Tetragonal Sm4Mn3Sb8 from first principles

The starting structure is that of La4Cu3Sb8 (I-42m), with La replaced by Sm, and Cu replaced by Mn.

VASP relaxed the atoms and the lattice in PBE, with PBE PAW potentials (Mn_pv, Sb, Sm_3), a 520 eV cutoff, Gaussian smearing of 0.1 eV and 4×4×4 k-points along the computed cell's own vectors. The spins are collinear and spin–orbit coupling is left out, so no moment has an orbital part. An atom's moment is the part within a sphere round it, so the atoms' moments needn't add up to the cell's. In a test, such moments on V to Ni lay typically 0.2 to 0.4 μB from measured ordered moments. In a test, a search of spin orders like the one below ended with antiparallel spins for three in four known antiferromagnets, and with parallel ones for seven in eight ferromagnets.

Computing times, on virtual CPUs of a shared server
Method | k-points | Work | Runs | Total CPU time
PBE (VASP) | 4×4×4 | 1 cell of 15 atoms, relaxed | 10 | 2.2 h
A total includes any relaxation, mostly from another method's geometry, and further runs for band edges, spin states, other properties or references, whose cells and meshes can differ.

The 4f electrons of Sm are frozen in the core, as in Sm³⁺, so no computed moment includes theirs. By Hund's rules the free ion has 0.71 μB, from spin and orbit together, and a crystal's field can lower that. The PBE formation energy is against the pure elements, each relaxed by the same method, and has no fitted corrections. In a test on known compounds, such values lay typically 0.05 eV per atom from measured enthalpies, and over 0.18 in one case of ten. It doesn't show whether the crystal is stable against other compounds.

The crystal is tetragonal (I-42m). Its 15-atom cell in POSCAR format:
Sm4Mn3Sb8
1.0
0 -6.1477 0
-6.1477 0 0
3.0739 -3.0739 -10.3021
Mn Sb Sm
3 8 4
Direct
0.5 0.5 0
0 0.5 0
0.5 0 0
0.3234 0.6766 0.8468
0.8298 0.1702 0.8468
0.1702 0.3234 0.1532
0.6766 0.8298 0.1532
0.7504 0.2496 0.4991
0.2496 0.7504 0.5009
0.75 0.75 0.5
0.25 0.25 0.5
0.6166 0.3834 0.2613
0.1221 0.8779 0.2613
0.8779 0.6166 0.7387
0.3834 0.1221 0.7387

Spin moments in μB, without the 4f electrons of Sm, in the same order of atoms:
PBE: −3.34 3.58 3.58 −0.01 −0.01 −0.01 −0.01 0.00 0.00 0.01 0.01 0.02 0.02 0.02 0.02

Net spin moment of the 15-atom cell, without the 4f electrons of Sm: PBE gives 4.37 μB
Formation energy: PBE gives −0.619 eV/atom
Volume: PBE gives 25.96 Å³ per atom

In PBE the state given has antiparallel spins that don't cancel, and no gap or one of under 0.1 eV. Its spins started with sizes of 4 μB on Mn. The crystal was first relaxed from a start with parallel spins, and two other patterns of signs were then tried at that geometry. The lower lay 148 meV per atom of Mn below the first state, so it was relaxed in its turn and is the one given. The first had parallel spins, with a net moment of 10.56 μB for this cell. An order that wasn't tried may lie lower. The relaxation kept the symmetry of the atoms and their starting spins. Any distortions of under 0.02 Å were then averaged out.